Crystal record: K3S2O (P3)

This crystal was modelled from NaS (P-62m) by replacing Na by K, then replacing 33.3% of the S by O in an ordered pattern.

The geometry is from PBE (VASP, 520 eV cutoff) under symmetry constraints. Single-point runs followed with the hybrid HSE06@PBE (GPAW). Values from the machine-learned potential SevenNet-l3i5 follow a separate relaxation.

Computing times, on virtual CPUs of a shared server
Method | k-points | One run
PBE (VASP) | 3×3×4 | not given
HSE06@PBE (GPAW) | 2×2×2 | 1.8 min on 4 CPUs
SevenNet-l3i5 | n/a | under 1 s on 1 CPU
One run is the wall time to compute the 12-atom cell from scratch, at fixed geometry with those k-points, plus any analysis of its bands, orbitals and charges, which differs between methods.

A machine-learned potential finds that this structure, once disturbed, distorts and gains at least 10 meV per atom. The formation energy's elemental references include the S8 molecule.

The crystal is trigonal (P3). Its primitive cell in extended XYZ format, in Å:
12
Lattice="8.255 0 0 -4.1275 7.149 0 0 0 5.5339" pbc="T T T"
K 2.27 0.065 0.128
K 3.049 5.151 0.128
K 7.064 1.933 0.128
K 0.946 6.916 2.935
K 1.388 2.872 2.935
K -2.335 4.511 2.935
O 0 0 1.569
O 0 4.766 4.424
S 0 0 3.272
S 0 4.766 0.603
S 4.127 2.383 4.621
S 4.127 2.383 1.224

At 0 K, PBE finds it unstable, with imaginary vibration at the zone centre (down to 28i cm⁻¹).

Property | Method and value
Band gap (eV) | PBE gives 1.42, HSE06@PBE gives 2.73
Formation energy (eV/atom) | PBE gives −1.020, SevenNet-l3i5 gives −1.030
Volume per atom (Å³) | PBE gives 27.22, SevenNet-l3i5 gives 27.04
Bulk modulus (GPa) | SevenNet-l3i5 gives 26
Harmonic-mean electron mass (m_e) | PBE gives 0.490

In PBE the gap is indirect; the valence edge is mainly O p and S p; the conduction edge is mainly S p and S s. Local-orbital LDA in the program SIESTA disagrees on the volume per atom, giving 24.05 Å³.